Relaxed structures: NbWMo4

In NbWMo4, every W atom was replaced by Ti, Co, Ru or Ta. Each began in the structure of NbWMo4, and the atoms and the lattice relaxed within its symmetry.

NbCoMo4 (Cmm2), relaxed in PBEsol:
{"group": "Cmm2", "cell": {"a": 3.217, "b": 4.29, "c": 12.841}, "sites": [["Co", "2b", 0, 0.5, 0.5035], ["Mo", "2a", 0, 0, 0.3566], ["Mo", "2a", 0, 0, 0.6487], ["Mo", "2a", 0, 0, 0.9943], ["Mo", "2b", 0, 0.5, 0.8215], ["Nb", "2b", 0, 0.5, 0.1754]]}

NbRuMo4 (Cmm2), spin-polarized, unstable to distortion according to a learned potential, relaxed in r2SCAN:
{"group": "Cmm2", "cell": {"a": 3.185, "b": 4.438, "c": 13.355}, "sites": [["Mo", "2a", 0, 0, 0.3427], ["Mo", "2a", 0, 0, 0.6633], ["Mo", "2a", 0, 0, 0.9942], ["Mo", "2b", 0, 0.5, 0.8287], ["Nb", "2b", 0, 0.5, 0.1685], ["Ru", "2b", 0, 0.5, 0.5026]]}

NbRuMo4 (Cmm2), spin-polarized, unstable to distortion according to a learned potential, relaxed in PBEsol:
{"group": "Cmm2", "cell": {"a": 3.159, "b": 4.418, "c": 13.213}, "sites": [["Mo", "2a", 0, 0, 0.3434], ["Mo", "2a", 0, 0, 0.6622], ["Mo", "2a", 0, 0, 0.9944], ["Mo", "2b", 0, 0.5, 0.8284], ["Nb", "2b", 0, 0.5, 0.1689], ["Ru", "2b", 0, 0.5, 0.5026]]}

NbRuMo4 (Cmm2), spin-polarized, unstable to distortion according to a learned potential, relaxed in HSE06:
{"group": "Cmm2", "cell": {"a": 3.167, "b": 4.415, "c": 13.327}, "sites": [["Mo", "2a", 0, 0, 0.3421], ["Mo", "2a", 0, 0, 0.6642], ["Mo", "2a", 0, 0, 0.9941], ["Mo", "2b", 0, 0.5, 0.8292], ["Nb", "2b", 0, 0.5, 0.168], ["Ru", "2b", 0, 0.5, 0.5025]]}

NbCoMo4 (Cmm2), held on the lattice of NbWMo4, spin-polarized, relaxed in r2SCAN:
{"group": "Cmm2", "cell": {"a": 3.174, "b": 4.5, "c": 13.469}, "sites": [["Co", "2b", 0, 0.5, 0.5029], ["Mo", "2a", 0, 0, 0.3462], ["Mo", "2a", 0, 0, 0.6607], ["Mo", "2a", 0, 0, 0.9934], ["Mo", "2b", 0, 0.5, 0.8266], ["Nb", "2b", 0, 0.5, 0.1702]]}

NbCoMo4 (Cmm2), held on the lattice of NbWMo4, spin-polarized, relaxed in PBEsol:
{"group": "Cmm2", "cell": {"a": 3.153, "b": 4.474, "c": 13.369}, "sites": [["Co", "2b", 0, 0.5, 0.5039], ["Mo", "2a", 0, 0, 0.3529], ["Mo", "2a", 0, 0, 0.6539], ["Mo", "2a", 0, 0, 0.993], ["Mo", "2b", 0, 0.5, 0.8232], ["Nb", "2b", 0, 0.5, 0.173]]}

NbCoMo4 (Cmm2), held on the lattice of NbWMo4, spin-polarized, relaxed in HSE06:
{"group": "Cmm2", "cell": {"a": 3.162, "b": 4.483, "c": 13.39}, "sites": [["Co", "2b", 0, 0.5, 0.5028], ["Mo", "2a", 0, 0, 0.3428], ["Mo", "2a", 0, 0, 0.664], ["Mo", "2a", 0, 0, 0.9934], ["Mo", "2b", 0, 0.5, 0.8283], ["Nb", "2b", 0, 0.5, 0.1686]]}
